Crystal record: SnGeSe4 (P-1)

SnGeSe4 was modelled from SnGeSe4 (C2/m; itself made from SnSe2 by substitution) by rearranging the Ge and Sn atoms into a pattern of space group P-1.

PBE+D3(BJ): plane-wave DFT (VASP), gave the structure

Computing times, on virtual CPUs of a shared server
Method | k-points | One run
PBE+D3(BJ) (VASP) | 5×5×5 | 10 min on 16 CPUs
One run is the wall time to compute the 24-atom cell from scratch, at fixed geometry with those k-points, plus any analysis of its bands, orbitals and charges, which differs between methods.

data_SnGeSe4
_symmetry_space_group_name_H-M 'P-1'
_symmetry_Int_Tables_number 2
_cell_length_a 7.467
_cell_length_b 7.468
_cell_length_c 12.408
_cell_angle_alpha 72.54
_cell_angle_beta 81.43
_cell_angle_gamma 60.06
loop_
_atom_site_label
_atom_site_fract_x
_atom_site_fract_y
_atom_site_fract_z
Ge1 0.0007 0.2493 0.999
Ge2 0.5 0 0.5
Sn1 0.5 0.5 0.5
Se1 0.3194 0.5233 0.1335
Se2 0.1598 0.7465 0.3682
Se3 0.3188 0.0255 0.1317
Se4 0.1736 0.2181 0.3717
Se5 0.3409 0.2525 0.6337
Se6 0.8462 0.5114 0.1301
Se7 0.6713 0.2204 0.3697
Se8 0.8449 0.0143 0.1287
Sn2 0.5004 0.7493 0.0009
Ge3 0 0 0.5
Sn3 0 0.5 0.5

Sn has 6 Se at 2.70 to 2.71 Å; Ge has 6 Se at 2.59 to 2.63 Å.

Formation energy (eV/atom): PBE+D3(BJ) gives −0.242
Volume per atom (Å³): PBE+D3(BJ) gives 23.83

It has no band gap in PBE+D3(BJ).